Crystal record: Zr2Co2NiIr (C2/m)

Zr2Co2NiIr was modelled from ZrCoNi (Imma) by replacing 50% of the Ni by Pd in an ordered pattern, then replacing Pd by Ir.

Method
We optimised the atoms and lattice with plane-wave r2SCAN in our DFT code, keeping the symmetry. For comparison we relaxed it with the hybrid HSE06 (our DFT code), PBEsol (our DFT code) and the machine-learned potential SevenNet-0.

Computing times, on virtual CPUs of a shared AMD EPYC server
Method | k-points | One run
r2SCAN (our DFT code) | 10×10×10 | 2.3 min on 1 CPU
PBEsol (our DFT code) | 10×10×10 | 1.7 min on 1 CPU
MGGAC (VASP) | 10×10×10 | not given
r2SCAN (our DFT code, second run) | 10×10×10 | 97 s on 1 CPU
HISS (our DFT code) | 8×8×8 | 83 s on 6 CPUs
HSE06 (our DFT code) | 8×8×8 | 79 s on 6 CPUs
SevenNet-0 | n/a | under 1 s on 1 CPU
PBEsol+DMFT (w2dynamics) | 8×8×8 | not given
One run is the wall time to compute the 6-atom cell from scratch, at fixed geometry with those k-points, plus any analysis of its bands, orbitals and charges, which differs between methods. DMFT's k-points and times are for primitive cells, which can have fewer atoms, and one run covers its bands and all the iterations of its loop.

The properties listed below are for a state with no moment on Co or Ni. HSE06 tends to make a metal's bands too wide and its moments too large, so a GGA is often nearer to measurement. The density of states is a broadened average over interpolated bands, and can be 20% or more from the value at the Fermi level itself.

Structure
The crystal is monoclinic (C2/m). Its primitive cell in POSCAR format:
Zr2Co2NiIr
1.0
-2.4253 2.4584 3.4447
-2.4253 -2.4584 3.4447
4.9998 0 0.1035
Co Ir Ni Zr
2 1 1 2
Direct
0.5 0.5 0
0 0 0
0 0.5 0.5
0 0.5 0
0.3788 0.8788 0.6348
0.6212 0.1212 0.3652

Properties
Formation energy (eV/atom): r2SCAN gives −0.418, HSE06 gives −0.211, PBEsol gives −0.515, SevenNet-0 gives −0.467
Volume per atom (Å³): r2SCAN gives 14.32, HSE06 gives 14.24, PBEsol gives 14.08, SevenNet-0 gives 14.59
Bulk modulus (GPa): PBEsol gives 219, SevenNet-0 gives 172
Density of states at E_F (states/eV per atom): r2SCAN gives 1.16, HSE06 gives 0.79, PBEsol gives 1.20
Shear modulus (GPa): PBEsol gives 102, SevenNet-0 gives 46
Debye temperature from elasticity (K): PBEsol gives 423, SevenNet-0 gives 289
Highest phonon at Γ (cm⁻¹): r2SCAN gives 310, HSE06 gives 324, PBEsol gives 319, SevenNet-0 gives 271

It has no band gap in r2SCAN. It has none in HISS or HSE06 either. Dynamical mean-field theory (PBEsol+DMFT in w2dynamics; U = 7.3 eV and J = 0.88 eV on Co d; U = 8.5 eV and J = 0.93 eV on Ni d) describes the paramagnet at 600 K. Such results depend on U and J. The paramagnet is a Fermi liquid. It has a mass enhancement of 1.3 and no large unscreened d moment.

Stability
At 0 K, r2SCAN finds no imaginary vibration at the zone centre.